Crystal record: MgZnSi2S6 (P1)

MgZnSi2S6 was derived from ZnSiS3 (Cc; itself made from Ga2Se3 by substitution) by making a 1 + 1 superlattice of Zn and Mg (001) planes (on the ordered crystal's own axes).

Method
The geometry is from PBEsol (VASP, 450 eV cutoff). Single-point runs followed with the hybrid HSE06@PBE (GPAW). Values from the machine-learned potential PET-OMAD-S+D3(BJ) follow a separate relaxation.

Computing times, on virtual CPUs of a shared server
Method | k-points | One run
PBEsol (VASP) | 4×4×4 | not given
GLLB-SC (GPAW) | 4×4×4 | 1.7 min on 4 CPUs
HSE06@PBE (GPAW) | 2×3×3 | 2.7 min on 2 CPUs
PET-OMAD-S+D3(BJ) | n/a | under 1 s on 1 CPU
One run is the wall time to compute the 10-atom cell from scratch, at fixed geometry with those k-points, plus any analysis of its bands, orbitals and charges, which differs between methods.

The HSE06@PBE k-mesh misses a band edge, which was reached by a step of 0.18 eV along the PBEsol bands. The formation energy's elemental references include the S8 molecule.

Properties
Band gap (eV): PBEsol gives 2.53, HSE06@PBE gives 3.65
Formation energy (eV/atom): PBEsol gives −0.788, PET-OMAD-S+D3(BJ) gives −0.886
Volume per atom (Å³): PBEsol gives 21.31, PET-OMAD-S+D3(BJ) gives 20.14
Bulk modulus (GPa): PBEsol gives 32, PET-OMAD-S+D3(BJ) gives 37

In PBEsol the gap is indirect; the valence edge is mainly S p. GLLB-SC in the program GPAW disagrees on the band gap, giving 4.58 eV.

Stability
At 0 K, PBEsol finds no imaginary vibration at the zone centre.

Structure
The crystal is triclinic (P1). Its primitive cell in POSCAR format:
MgZnSi2S6
1.0
0.5732 -1.0195 -5.946
3.021 -5.4465 0.1967
-6.5022 -0.068 -0.0918
Si S Mg Zn
2 6 1 1
Direct
0.5119 0.4051 0.8352
0.0069 0.5853 0.1616
0.1539 0.5667 0.8519
0.6512 0.7143 0.1299
0.6052 0.0935 0.8674
0.1122 0.2561 0.1636
0.6007 0.3782 0.5137
0.0871 0.8901 0.4779
0.49 0.774 0.5065
0.9857 0.277 0.4923